Relaxed structures: InS

In InS, one S atom in 16 was replaced by Sb, Te or Bi. All runs used one cell of 32 atoms, in which the atoms and the lattice relaxed.

InS (Pnnm), relaxed in r2SCAN+rVV10+SOC:
{"group": "Pnnm", "cell": {"a": 4.468, "b": 10.722, "c": 3.953}, "sites": [["In", "4g", 0.1216, 0.8807, 0], ["S", "4g", 0.0207, 0.3467, 0]]}

Sb substituting for S in InS (Pnnm), 1 in 16, relaxed in r2SCAN:
32
Lattice="-9.8532 0.0932 0 4.9266 -0.0466 7.9918 -0.1128 10.5509 0" pbc="T T T"
In -4.364 1.316 0
In -9.257 1.473 0
S -5.2 3.686 0
S -0.427 3.804 0
Sb -9.813 6.678 0
S -4.705 6.974 0
In -5.65 9.318 0
In -0.845 9.359 0
S -7.657 1.732 1.967
S -2.804 1.701 2.004
In -3.159 6.622 1.983
S -7.166 8.922 2.01
In -6.692 4.074 2.056
In -1.978 4.069 2.082
In -8.003 6.534 2.124
S -2.336 8.996 2.06
In 0.638 1.238 3.95
S -0.265 3.596 3.923
In -4.288 1.284 4.042
S 0.211 6.911 4.031
S -4.715 6.958 3.961
In -5.609 9.315 3.991
In -0.683 9.268 4
S -5.191 3.642 4.069
In -1.765 4.028 5.936
In 2.949 4.022 5.909
In -3.076 6.487 5.868
S 2.59 8.95 5.931
S -2.73 1.685 6.025
S 2.123 1.654 5.988
In 1.768 6.575 6.009
S -2.239 8.876 5.982

Sb substituting for S in InS (Pnnm), 1 in 16, relaxed in PBEsol (doubtful: it relaxed to a cell whose proportions differ from the given one's by over 8%):
32
Lattice="-8.9092 0.0429 0 4.4546 -0.0214 7.9674 -0.0468 10.6916 0" pbc="T T T"
In -3.932 1.282 0
In -8.34 1.452 0
S -4.476 3.745 0
S -0.252 3.878 0
Sb -0.113 6.676 0
S -4.426 6.98 0
In -5.078 9.413 0
In -0.696 9.543 0
In -2.776 6.695 1.933
S -2.334 1.602 2.017
S -6.717 1.665 1.966
In -6.033 4.094 2.04
S -6.642 9.085 2.006
S -2.232 9.151 2.048
In -1.83 4.058 2.08
In -7.187 6.613 2.121
In 0.563 1.262 3.932
S -0.036 3.71 3.918
S -4.39 6.977 3.926
In -3.892 1.283 4.035
S -4.49 3.731 4.049
S 0.065 6.955 4.042
In -5.013 9.416 3.966
In -0.558 9.394 4.002
In -2.733 6.591 5.847
In 2.624 4.037 5.887
In -1.579 4.073 5.928
S 2.222 9.129 5.92
S -2.263 1.644 6.001
S 2.121 1.58 5.95
In 1.678 6.674 6.035
S -2.188 9.064 5.961

Sb substituting for S in InS (Pnnm), 1 in 16, relaxed in r2SCAN+rVV10+SOC:
32
Lattice="-9.2555 0.0592 0 4.6278 -0.0296 7.9714 -0.0687 10.6442 0" pbc="T T T"
In -4.081 1.29 0
In -8.659 1.446 0
S -4.733 3.718 0
S -0.31 3.841 0
Sb -0.055 6.646 0
S -4.529 6.988 0
In -5.293 9.39 0
In -0.774 9.488 0
S -2.504 1.649 2.011
S -7.053 1.698 1.965
In -6.26 4.098 2.042
In -2.935 6.656 1.959
S -6.832 9.023 2.007
S -2.279 9.082 2.048
In -1.87 4.071 2.081
In -7.491 6.58 2.115
In 0.603 1.246 3.934
S -0.115 3.661 3.917
S -4.514 6.983 3.945
In -4.025 1.275 4.037
S 0.114 6.954 4.026
In -5.244 9.39 3.979
In -0.616 9.36 3.993
S -4.743 3.69 4.055
In 2.758 4.041 5.89
In -1.632 4.068 5.929
In -2.863 6.55 5.856
S 2.349 9.052 5.924
S 2.124 1.619 5.96
S -2.425 1.668 6.006
In 1.693 6.626 6.013
S -2.204 8.993 5.964

Te substituting for S in InS (Pnnm), 1 in 16, relaxed in r2SCAN:
32
Lattice="-9.5158 0.0231 0 4.7579 -0.0116 7.9868 -0.0269 10.7308 0" pbc="T T T"
In -4.208 1.296 0
In -8.925 1.354 0
S -4.988 3.7 0
S -0.289 3.676 0
Te -9.457 6.975 0
S -4.542 7.047 0
In -5.355 9.444 0
In -0.758 9.616 0
S -7.349 1.689 1.983
S -2.649 1.685 2.001
In -6.508 4.073 2.031
In -1.843 4.08 2.01
In -2.97 6.67 1.974
S -6.888 9.057 2.018
S -2.238 9.105 2.042
In -7.622 6.64 2.135
In -4.165 1.286 4.02
In 0.593 1.274 3.967
S -4.976 3.68 4.035
S -0.218 3.669 3.952
S 0.224 7.043 4.019
S -4.534 7.054 3.967
In -0.581 9.446 3.979
In -5.339 9.458 4.007
In -2.864 6.629 5.851
S 2.52 9.093 5.945
S -2.591 1.677 6.004
S 2.109 1.673 5.986
In -1.75 4.061 5.956
In 2.915 4.068 5.977
In 1.788 6.659 6.013
S -2.13 9.045 5.969

Te substituting for S in InS (Pnnm), 1 in 16, relaxed in PBEsol (doubtful: it relaxed to a cell whose proportions differ from the given one's by over 8%):
32
Lattice="-8.8222 0.0155 0 4.4111 -0.0078 7.9552 -0.0163 10.7616 0" pbc="T T T"
In -3.907 1.293 0
In -8.281 1.358 0
S -4.471 3.752 0
S -0.117 3.758 0
Te -0.041 6.929 0
S -4.377 7.011 0
In -4.965 9.467 0
In -0.691 9.629 0
S -6.662 1.63 1.975
S -2.303 1.625 1.997
In -6.043 4.067 2.018
In -1.731 4.08 2.009
In -2.752 6.688 1.959
S -6.535 9.139 2.019
S -2.22 9.17 2.032
In -7.008 6.664 2.15
S -0.049 3.738 3.938
In -3.876 1.296 4.004
In 0.535 1.288 3.951
S -4.46 3.746 4.017
S -4.351 7.023 3.957
S 0.06 7.015 3.998
In -4.931 9.484 3.99
In -0.52 9.476 3.965
In -2.597 6.657 5.806
In -1.632 4.059 5.937
In 2.68 4.073 5.946
S -2.124 9.131 5.936
S 2.191 9.162 5.923
S -2.251 1.622 5.98
S 2.108 1.617 5.958
In 1.66 6.68 5.996

Te substituting for S in InS (Pnnm), 1 in 16, relaxed in r2SCAN+rVV10+SOC:
32
Lattice="-9.0411 0.017 0 4.5205 -0.0085 7.9627 -0.0186 10.7763 0" pbc="T T T"
In -8.476 1.35 0
In -3.998 1.292 0
S -4.636 3.734 0
S -0.169 3.726 0
Te -9.046 6.988 0
S -4.427 7.047 0
In -5.089 9.487 0
In -0.722 9.654 0
S -6.878 1.663 1.977
S -2.416 1.659 1.998
In -6.184 4.084 2.021
In -1.758 4.094 2.007
In -2.827 6.688 1.966
S -6.64 9.124 2.019
S -2.226 9.158 2.034
In -7.207 6.667 2.142
S -0.105 3.713 3.941
In -3.962 1.289 4.009
In 0.559 1.28 3.954
S -4.625 3.722 4.022
S 0.113 7.049 4
S -4.408 7.058 3.963
In -5.064 9.502 3.998
In -0.544 9.494 3.965
In -2.687 6.659 5.821
In -1.663 4.076 5.941
S -2.12 9.116 5.944
S 2.294 9.149 5.928
S -2.358 1.654 5.985
S 2.105 1.65 5.965
In 2.762 4.086 5.956
In 1.693 6.68 5.997

Bi substituting for S in InS (Pnnm), 1 in 16, relaxed in r2SCAN:
32
Lattice="-9.8969 0.0904 0 4.9485 -0.0452 8.0034 -0.1091 10.578 0" pbc="T T T"
In -4.4 1.32 0
In -9.285 1.499 0
S -5.233 3.691 0
S -0.456 3.778 0
Bi -9.888 6.718 0
S -4.713 6.994 0
In -5.666 9.336 0
In -0.89 9.477 0
S -7.693 1.738 1.969
S -2.841 1.7 2.009
In -3.166 6.634 1.98
S -7.171 8.94 2.019
In -6.712 4.079 2.068
In -1.997 4.065 2.085
In -8.007 6.548 2.14
S -2.338 9.015 2.071
In 0.64 1.236 3.947
S -0.274 3.591 3.917
S 0.237 6.929 4.042
S -4.711 6.974 3.961
In -5.615 9.33 4.001
In -0.666 9.285 4.003
In -4.309 1.281 4.056
S -5.222 3.636 4.087
In -1.764 4.034 5.936
In 2.951 4.02 5.919
In -3.058 6.503 5.863
S 2.611 8.969 5.932
S -2.745 1.693 6.035
S 2.107 1.655 5.995
In 1.782 6.589 6.023
S -2.222 8.895 5.984

Bi substituting for S in InS (Pnnm), 1 in 16, relaxed in PBEsol (doubtful: it relaxed to a cell whose proportions differ from the given one's by over 8%):
32
Lattice="-8.9723 0.039 0 4.4861 -0.0195 7.9755 -0.0428 10.7085 0" pbc="T T T"
In -3.973 1.283 0
In -8.373 1.476 0
S -4.523 3.743 0
S -0.277 3.856 0
Bi -0.12 6.708 0
S -4.459 6.989 0
In -5.112 9.424 0
In -0.74 9.645 0
In -2.814 6.695 1.933
S -2.376 1.6 2.019
S -6.762 1.665 1.971
S -6.663 9.095 2.019
S -2.241 9.155 2.05
In -6.059 4.092 2.055
In -1.852 4.056 2.084
In -7.196 6.62 2.15
In 0.572 1.259 3.931
S -0.041 3.703 3.906
S -4.402 6.991 3.93
In -3.914 1.278 4.045
S 0.084 6.971 4.045
In -5.04 9.428 3.98
In -0.554 9.409 3.995
S -4.527 3.723 4.069
In -2.71 6.6 5.826
In 2.635 4.037 5.892
In -1.573 4.072 5.92
S 2.245 9.136 5.926
S -2.276 1.646 6.005
S 2.111 1.581 5.957
In 1.672 6.676 6.043
S -2.176 9.076 5.957

Bi substituting for S in InS (Pnnm), 1 in 16, relaxed in r2SCAN+rVV10+SOC (doubtful: it relaxed to a cell whose proportions differ from the given one's by over 8%):
32
Lattice="-9.1596 0.0507 0 4.5798 -0.0254 7.9858 -0.0571 10.7313 0" pbc="T T T"
In -4.06 1.299 0
In -8.571 1.454 0
S -4.684 3.74 0
S -0.274 3.805 0
Bi -0.064 6.799 0
S -4.5 7.04 0
In -5.222 9.461 0
In -0.793 9.656 0
S -6.966 1.694 1.971
S -2.481 1.656 2.014
In -2.893 6.697 1.951
S -6.756 9.093 2.019
In -6.208 4.102 2.052
In -1.84 4.088 2.057
S -2.267 9.147 2.057
In -7.351 6.631 2.154
In 0.583 1.259 3.941
S -0.103 3.686 3.918
S -4.465 7.036 3.948
In -3.996 1.284 4.045
S 0.115 7.01 4.038
In -0.584 9.437 3.994
In -5.164 9.463 3.992
S -4.683 3.712 4.068
In -2.771 6.606 5.831
In -1.628 4.077 5.934
In 2.74 4.063 5.929
S 2.312 9.122 5.929
S 2.098 1.631 5.971
S -2.386 1.669 6.014
In 1.687 6.672 6.035
S -2.176 9.068 5.967
